InB4PAs4 (I-4)

This crystal was derived from InAl4PSb4 (I-4; itself made from AlSb by substitution) by replacing Al by B, then replacing Sb by As.

Structure relaxed by r2SCAN in our DFT code. Also run on that structure: G0W0@HSE06 (VASP). Relaxed separately: PBEsol (our DFT code).

Computing times, on virtual CPUs of a shared AMD EPYC server
Method | k-points | One run
r2SCAN (our DFT code) | 6×6×6 | 56 s on 1 CPU
PBEsol (our DFT code) | 6×6×6 | 30 s on 1 CPU
r2SCAN+rVV10 (our DFT code) | 6×6×6 | 76 s on 1 CPU
HSE06 (VASP) | 3×3×3 | not given
RS-DDH+SOC (our DFT code) | 3×3×3 | 2.4 min on 2 CPUs
G0W0@HSE06 (VASP) | 3×3×3 | not given
RPA@r2SCAN (VASP) | n/a | not given
One run is the wall time to compute the 10-atom cell from scratch, at fixed geometry with those k-points, plus any analysis of its bands, orbitals and charges, which differs between methods. One run of RS-DDH+SOC (our DFT code) leaves out the run for its permittivity. The RPA's time for a cell covers about twenty starts of its program, on the primitive cell and several k-meshes, which count as one run.

The G0W0@HSE06 k-mesh misses a band edge, which was reached by a step of 0.47 eV along the r2SCAN bands. The formation energy's elemental references include orthorhombic P.

The crystal is tetragonal (I-4). Its primitive cell in extended XYZ format, in Å:
10
Lattice="-3.9335 3.9335 2.5059 3.9335 -3.9335 2.5059 3.9335 3.9335 -2.5059" pbc="T T T"
B 0.763 2.495 2.548
B 2.495 -0.763 2.464
B 1.439 4.697 -0.042
B 3.17 1.439 0.042
P 3.934 0 1.253
In 0 0 0
As -0.911 1.808 1.482
As 4.845 2.126 -1.024
As 2.126 3.022 1.024
As 1.808 0.911 3.53

Property | Method and value
Band gap (eV) | r2SCAN gives 1.42, G0W0@HSE06 gives 2.05, PBEsol gives 1.11
Formation energy (eV/atom) | r2SCAN gives −0.018, PBEsol gives 0.046
Volume per atom (Å³) | r2SCAN gives 15.51, PBEsol gives 15.26
Mean static permittivity | r2SCAN gives 11.6, PBEsol gives 12.9
Bulk modulus (GPa) | PBEsol gives 118

In r2SCAN the gap is indirect; the valence edge is mainly As p and B p. The cohesive energies that follow leave out zero-point motion and spin-orbit coupling. Auxiliary-field quantum Monte Carlo (AFQMC, in our DFT code with VASP) gives a cohesive energy of 4.24 ± 0.07 eV/atom at the r2SCAN geometry, while PBEsol gives 4.65, r2SCAN gives 4.21, Hartree-Fock gives 2.36 and the RPA on Hartree-Fock's orbitals gives 3.85.

At 0 K, r2SCAN finds no imaginary vibration at the zone centre. The RPA's numerical error is about 5 meV per atom in a crystal with a clear gap and 15 in one without, or at times three times that, so it doesn't resolve smaller differences. In RPA@r2SCAN (VASP), at the r2SCAN geometry, this crystal's formation energy from the elements is −0.045 eV/atom.